Relaxed structures: MnZnTe2

Films of MnZnTe2 with (001) faces were cut to different thicknesses. Each has the bulk's composition, and bare surfaces. Indices refer to the conventional cell of the ordered crystal (Pnnm). On the hexagonal axes of the simpler crystal in which Mn and Zn aren't told apart, (001) is of the type {11-20}. The in-plane lattice was held at the bulk's, and all atoms relaxed.

The (001) surface of MnZnTe2 (Pnnm), 4.2 Å film, spin-polarized, relaxed in LDA (GPAW):
8
Lattice="5.3533 0 0 0 7.2553 0 0 0 15.0855" pbc="T T F"
Te 1.338 1.814 6.041
Te 4.015 5.441 6.041
Mn 0 0 7.543
Zn 2.677 0 7.543
Zn 0 3.628 7.543
Mn 2.677 3.628 7.543
Te 4.015 1.814 9.045
Te 1.338 5.441 9.045

The (001) surface of MnZnTe2 (Pnnm), 6.3 Å film, spin-polarized, relaxed in LDA (GPAW):
12
Lattice="5.3533 0 0 0 7.2553 0 0 0 17.171" pbc="T T F"
Te 1.429 1.443 6.376
Te 3.924 5.812 6.376
Zn 0 3.628 6.565
Mn 2.677 3.628 6.972
Mn 0 0 8.585
Zn 2.677 0 8.585
Te 4.058 2.318 8.585
Te 1.296 4.937 8.585
Mn 2.677 3.628 10.199
Zn 0 3.628 10.606
Te 1.429 1.443 10.795
Te 3.924 5.812 10.795

The (001) surface of MnZnTe2 (Pnnm), 8.3 Å film, spin-polarized, relaxed in LDA (GPAW):
16
Lattice="5.3533 0 0 0 7.2553 0 0 0 19.2565" pbc="T T F"
Te 1.338 1.814 5.379
Te 4.015 5.441 5.379
Mn 0 0 6.839
Zn 2.677 0 6.832
Zn 0 3.628 6.832
Mn 2.677 3.628 6.839
Te 4.015 1.814 8.321
Te 1.338 5.441 8.321
Te 1.338 1.814 10.936
Te 4.015 5.441 10.936
Mn 0 0 12.418
Zn 2.677 0 12.424
Zn 0 3.628 12.424
Mn 2.677 3.628 12.418
Te 4.015 1.814 13.878
Te 1.338 5.441 13.878
